Relaxed structures: Ge7Si3

Biaxial strain was applied to Ge7Si3 in the (11-20) plane. Positive strain is tensile. Indices refer to the conventional cell of the ordered crystal (R3m). On the cubic axes of the simpler crystal in which Si and Ge aren't told apart, (11-20) is of the type {110}. The atoms and the rest of the lattice relaxed, so that the only stress is the imposed one.

Ge7Si3 (R3m), -0.5% biaxial strain in the (11-20) plane, relaxed in PBE (VASP):
{"group": "Cm", "cell": {"a": 6.899, "b": 4.011, "c": 16.406, "beta": 98.06}, "sites": [["Ge", "2a", 0.0514, 0.5, 0.6535], ["Ge", "2a", 0.1017, 0.5, 0.8063], ["Ge", "2a", 0.1499, 0, 0.4492], ["Ge", "2a", 0.2001, 0, 0.6016], ["Ge", "2a", 0.2486, 0.5, 0.2444], ["Ge", "2a", 0.2986, 0.5, 0.3972], ["Ge", "2a", 0.3497, 0, 0.0476], ["Si", "2a", 0.3987, 0, 0.1965], ["Si", "2a", 0.4516, 0.5, 0.8544], ["Si", "2a", 0.4996, 0.5, 0.9992]]}

Ge7Si3 (R3m), +0.5% biaxial strain in the (11-20) plane, relaxed in PBE (VASP):
{"group": "Cm", "cell": {"a": 6.968, "b": 3.995, "c": 16.571, "beta": 98.06}, "sites": [["Ge", "2a", 0.151, 0.5, 0.9522], ["Ge", "2a", 0.2009, 0, 0.6029], ["Ge", "2a", 0.2521, 0, 0.7554], ["Ge", "2a", 0.2992, 0.5, 0.3985], ["Ge", "2a", 0.3507, 0.5, 0.5506], ["Ge", "2a", 0.3974, 0, 0.1939], ["Ge", "2a", 0.449, 0, 0.3463], ["Si", "2a", 0.0001, 0, 0.001], ["Si", "2a", 0.0485, 0, 0.1454], ["Si", "2a", 0.1011, 0.5, 0.8038]]}

Ge7Si3 (R3m), +1% biaxial strain in the (11-20) plane, relaxed in PBE (VASP):
{"group": "Cm", "cell": {"a": 7.003, "b": 3.987, "c": 16.653, "beta": 98.06}, "sites": [["Ge", "2a", 0.1514, 0.5, 0.9522], ["Ge", "2a", 0.2005, 0, 0.603], ["Ge", "2a", 0.2525, 0, 0.7554], ["Ge", "2a", 0.2989, 0.5, 0.3986], ["Ge", "2a", 0.3509, 0.5, 0.5506], ["Ge", "2a", 0.3971, 0, 0.1939], ["Ge", "2a", 0.4492, 0, 0.3462], ["Si", "2a", 0.0486, 0, 0.1452], ["Si", "2a", 0.101, 0.5, 0.8039], ["Si", "2a", 0.5, 0.5, 0.0011]]}

Ge7Si3 (R3m), +1% biaxial strain in the (11-20) plane, other dimensions held, relaxed in PBE (VASP):
{"group": "Cm", "cell": {"a": 7.003, "b": 4.003, "c": 16.653, "beta": 98.06}, "sites": [["Ge", "2a", 0.1512, 0.5, 0.9522], ["Ge", "2a", 0.2007, 0, 0.603], ["Ge", "2a", 0.2523, 0, 0.7555], ["Ge", "2a", 0.299, 0.5, 0.3985], ["Ge", "2a", 0.3507, 0.5, 0.5506], ["Ge", "2a", 0.3973, 0, 0.1938], ["Ge", "2a", 0.4491, 0, 0.3462], ["Si", "2a", 0.0001, 0, 0.001], ["Si", "2a", 0.0485, 0, 0.1453], ["Si", "2a", 0.1011, 0.5, 0.8039]]}
